Relaxed structures: K2TaNbO6

One point defect at a time was put into K2TaNbO6: O vacancy; K vacancy. The perfect cell has 30 atoms. Its lattice was held, and the atoms relaxed.

A neutral O vacancy in K2TaNbO6 (Fm-3m), 30-atom cell, spin-polarized, relaxed in PBEsol (VASP):
{"group": "Fmm2", "cell": {"a": 7.976, "b": 23.929, "c": 7.976}, "sites": [["K", "8b", 0.25, 0.25, 0.4166], ["K", "16e", 0.2492, 0.0861, 0.4169], ["Nb", "4a", 0, 0, 0.6562], ["Nb", "8c", 0, 0.1672, 0.1654], ["O", "4a", 0, 0, 0.4164], ["O", "8c", 0, 0.0813, 0.154], ["O", "8c", 0, 0.0813, 0.6787], ["O", "8c", 0, 0.1642, 0.4169], ["O", "8c", 0, 0.1673, 0.9168], ["O", "8c", 0, 0.2499, 0.6667], ["O", "8d", 0.2494, 0, 0.1661], ["O", "16e", 0.25, 0.1661, 0.6668], ["Ta", "4a", 0, 0, 0.1786], ["Ta", "8c", 0, 0.1672, 0.6676]]}

A neutral K vacancy in K2TaNbO6 (Fm-3m), 30-atom cell, relaxed in PBEsol (VASP):
{"group": "I-4m2", "cell": {"a": 5.64, "c": 23.929}, "sites": [["K", "2d", 0, 0.5, 0.75], ["K", "4f", 0, 0.5, 0.0849], ["K", "4f", 0, 0.5, 0.5835], ["Nb", "2b", 0, 0, 0.5], ["Nb", "4e", 0, 0, 0.1684], ["O", "4e", 0, 0, 0.0831], ["O", "4e", 0, 0, 0.2498], ["O", "4e", 0, 0, 0.4169], ["O", "8g", 0.2497, 0.2497, 0.5], ["O", "16j", 0.2476, 0.2521, 0.8343], ["Ta", "2a", 0, 0, 0], ["Ta", "4e", 0, 0, 0.3319]]}
